Relaxed structures: HfTi4NbN6

In HfTi4NbN6, one Ti atom in 16 (site 2 of 2) was replaced by Mn or Zr. All runs used one cell of 48 atoms, in which the atoms and the lattice relaxed.

HfTi4NbN6 (P4/mmm), relaxed in PBEsol:
{"group": "P4/mmm", "cell": {"a": 3.044, "c": 12.864}, "sites": [["Hf", "1a", 0, 0, 0], ["N", "1b", 0, 0, 0.5], ["N", "1c", 0.5, 0.5, 0], ["N", "2g", 0, 0, 0.1709], ["N", "2h", 0.5, 0.5, 0.3327], ["Nb", "1d", 0.5, 0.5, 0.5], ["Ti", "2g", 0, 0, 0.3332], ["Ti", "2h", 0.5, 0.5, 0.175]]}

Mn substituting for Ti (site 2 of 2) in HfTi4NbN6 (P4/mmm), 1 in 16, spin-polarized, relaxed in PBEsol:
{"group": "I4mm", "cell": {"a": 6.091, "c": 25.756}, "sites": [["Hf", "8c", 0.2495, 0.2495, 0.7493], ["Mn", "2a", 0, 0, 0.6603], ["N", "2a", 0, 0, 0.084], ["N", "2a", 0, 0, 0.25], ["N", "2a", 0, 0, 0.4155], ["N", "2a", 0, 0, 0.5818], ["N", "2a", 0, 0, 0.7535], ["N", "2a", 0, 0, 0.917], ["N", "4b", 0, 0.5, 0.0836], ["N", "4b", 0, 0.5, 0.2499], ["N", "4b", 0, 0.5, 0.4165], ["N", "8c", 0.2468, 0.2468, 0.1647], ["N", "8c", 0.2495, 0.2495, 0.5002], ["N", "8c", 0.2498, 0.2498, 0.8353], ["Nb", "2a", 0, 0, 0.0007], ["Nb", "2a", 0, 0, 0.4982], ["Nb", "4b", 0, 0.5, 0.0001], ["Ti", "2a", 0, 0, 0.1617], ["Ti", "2a", 0, 0, 0.3376], ["Ti", "2a", 0, 0, 0.8383], ["Ti", "4b", 0, 0.5, 0.1626], ["Ti", "4b", 0, 0.5, 0.3376], ["Ti", "8c", 0.2492, 0.2492, 0.0841], ["Ti", "8c", 0.2496, 0.2496, 0.4166]]}

Zr substituting for Ti (site 2 of 2) in HfTi4NbN6 (P4/mmm), 1 in 16, relaxed in PBEsol:
{"group": "I4mm", "cell": {"a": 6.108, "c": 25.832}, "sites": [["Hf", "8c", 0.2491, 0.2491, 0.2511], ["N", "2a", 0, 0, 0.0836], ["N", "2a", 0, 0, 0.2505], ["N", "2a", 0, 0, 0.4158], ["N", "2a", 0, 0, 0.5807], ["N", "2a", 0, 0, 0.7524], ["N", "2a", 0, 0, 0.9165], ["N", "4b", 0, 0.5, 0.0834], ["N", "4b", 0, 0.5, 0.2504], ["N", "4b", 0, 0.5, 0.4165], ["N", "8c", 0.2436, 0.2436, 0.1647], ["N", "8c", 0.25, 0.25, 0.9995], ["N", "8c", 0.25, 0.25, 0.3359], ["Nb", "2a", 0, 0, 0.4988], ["Nb", "2a", 0, 0, 0], ["Nb", "4b", 0, 0.5, 0.4999], ["Ti", "2a", 0, 0, 0.1623], ["Ti", "2a", 0, 0, 0.3379], ["Ti", "2a", 0, 0, 0.8374], ["Ti", "4b", 0, 0.5, 0.1621], ["Ti", "4b", 0, 0.5, 0.3379], ["Ti", "8c", 0.2467, 0.2467, 0.0823], ["Ti", "8c", 0.2499, 0.2499, 0.4165], ["Zr", "2a", 0, 0, 0.6634]]}
